Relaxed structures: FeSe2

Films of FeSe2 with (100) faces were cut to different thicknesses. Each has the bulk's composition, and bare surfaces. The in-plane lattice was held at the bulk's, and all atoms relaxed.

The (100) surface of FeSe2 (Pnnm), 7.1 Å film, relaxed in r2SCAN (doubtful):
9
Lattice="5.7593 0 0 0 3.5831 0 0 0 19.7884" pbc="T T F"
Se 1.947 0 6.469
Fe 0.088 0 7.693
Se 3.632 0 8.446
Se 0.767 1.792 8.869
Fe 2.88 1.792 9.894
Se 4.992 1.792 10.919
Se 2.128 0 11.342
Fe 5.671 0 12.095
Se 3.812 0 13.319

The (100) surface of FeSe2 (Pnnm), 7.1 Å film, relaxed in PBEsol (doubtful):
9
Lattice="5.689 0 0 0 3.5463 0 0 0 19.7884" pbc="T T F"
Se 1.835 0 6.433
Fe 0.061 0 7.71
Se 3.596 0 8.491
Se 0.768 1.773 8.872
Fe 2.844 1.773 9.894
Se 4.921 1.773 10.917
Se 2.093 0 11.297
Fe 5.628 0 12.078
Se 3.854 0 13.356

The (100) surface of FeSe2 (Pnnm), 11.8 Å film, relaxed in r2SCAN:
15
Lattice="5.7593 0 0 0 3.5831 0 0 0 24.5101" pbc="T T F"
Se 2.075 0 6.487
Fe 0.112 0 7.649
Se 3.628 0 8.414
Se 0.754 1.792 8.838
Fe 2.871 1.792 9.871
Se 4.987 1.792 10.89
Se 2.131 0 11.224
Fe 0 0 12.255
Se 3.628 0 13.286
Se 0.772 1.792 13.62
Fe 2.888 1.792 14.639
Se 5.006 1.792 15.672
Se 2.131 0 16.096
Fe 5.647 0 16.861
Se 3.685 0 18.023

The (100) surface of FeSe2 (Pnnm), 11.8 Å film, relaxed in PBEsol:
15
Lattice="5.689 0 0 0 3.5463 0 0 0 24.5101" pbc="T T F"
Se 1.837 0 6.437
Fe 0.053 0 7.708
Se 3.596 0 8.465
Se 0.743 1.773 8.873
Fe 2.827 1.773 9.899
Se 4.906 1.773 10.93
Se 2.085 0 11.212
Fe 0 0 12.255
Se 3.604 0 13.298
Se 0.783 1.773 13.58
Fe 2.862 1.773 14.611
Se 4.946 1.773 15.637
Se 2.093 0 16.045
Fe 5.636 0 16.802
Se 3.852 0 18.073

The (100) surface of FeSe2 (Pnnm), 16.5 Å film, relaxed in r2SCAN:
21
Lattice="5.7593 0 0 0 3.5831 0 0 0 29.2318" pbc="T T F"
Se 2.073 0 6.456
Fe 0.112 0 7.619
Se 3.628 0 8.385
Se 0.754 1.792 8.808
Fe 2.872 1.792 9.841
Se 4.991 1.792 10.855
Se 2.133 0 11.198
Fe 0.003 0 12.222
Se 3.632 0 13.249
Se 0.753 1.792 13.592
Fe 2.88 1.792 14.616
Se 5.006 1.792 15.64
Se 2.128 0 15.983
Fe 5.756 0 17.01
Se 3.627 0 18.033
Se 0.768 1.792 18.377
Fe 2.888 1.792 19.391
Se 5.005 1.792 20.423
Se 2.132 0 20.847
Fe 5.648 0 21.612
Se 3.687 0 22.776

The (100) surface of FeSe2 (Pnnm), 16.5 Å film, relaxed in PBEsol:
21
Lattice="5.689 0 0 0 3.5463 0 0 0 29.2318" pbc="T T F"
Se 1.832 0 6.433
Fe 0.051 0 7.707
Se 3.596 0 8.467
Se 0.742 1.773 8.874
Fe 2.827 1.773 9.9
Se 4.909 1.773 10.927
Se 2.085 0 11.215
Fe 0.001 0 12.251
Se 3.603 0 13.291
Se 0.76 1.773 13.58
Fe 2.844 1.773 14.616
Se 4.929 1.773 15.652
Se 2.086 0 15.941
Fe 5.688 0 16.981
Se 3.604 0 18.017
Se 0.78 1.773 18.305
Fe 2.862 1.773 19.332
Se 4.947 1.773 20.358
Se 2.093 0 20.764
Fe 5.638 0 21.525
Se 3.857 0 22.799

The (100) surface of FeSe2 (Pnnm), 21.2 Å film, relaxed in r2SCAN:
27
Lattice="5.7593 0 0 0 3.5831 0 0 0 33.9535" pbc="T T F"
Se 2.073 0 6.426
Fe 0.111 0 7.589
Se 3.628 0 8.354
Se 0.754 1.792 8.778
Fe 2.872 1.792 9.81
Se 4.991 1.792 10.824
Se 2.133 0 11.168
Fe 0.003 0 12.191
Se 3.631 0 13.219
Se 0.754 1.792 13.562
Fe 2.881 1.792 14.586
Se 5.01 1.792 15.606
Se 2.129 0 15.957
Fe 0 0 16.977
Se 3.63 0 17.997
Se 0.75 1.792 18.348
Fe 2.879 1.792 19.367
Se 5.006 1.792 20.392
Se 2.128 0 20.735
Fe 5.756 0 21.762
Se 3.626 0 22.785
Se 0.768 1.792 23.129
Fe 2.888 1.792 24.143
Se 5.005 1.792 25.175
Se 2.132 0 25.599
Fe 5.648 0 26.365
Se 3.687 0 27.528

The (100) surface of FeSe2 (Pnnm), 21.2 Å film, relaxed in PBEsol:
27
Lattice="5.689 0 0 0 3.5463 0 0 0 33.9535" pbc="T T F"
Se 1.832 0 6.433
Fe 0.051 0 7.706
Se 3.595 0 8.467
Se 0.743 1.773 8.873
Fe 2.828 1.773 9.9
Se 4.909 1.773 10.927
Se 2.085 0 11.214
Fe 0.001 0 12.251
Se 3.603 0 13.291
Se 0.761 1.773 13.579
Fe 2.845 1.773 14.616
Se 4.932 1.773 15.648
Se 2.086 0 15.944
Fe 0 0 16.977
Se 3.603 0 18.009
Se 0.757 1.773 18.305
Fe 2.844 1.773 19.337
Se 4.928 1.773 20.375
Se 2.086 0 20.662
Fe 5.688 0 21.703
Se 3.604 0 22.739
Se 0.78 1.773 23.027
Fe 2.861 1.773 24.054
Se 4.946 1.773 25.081
Se 2.093 0 25.486
Fe 5.638 0 26.247
Se 3.856 0 27.521
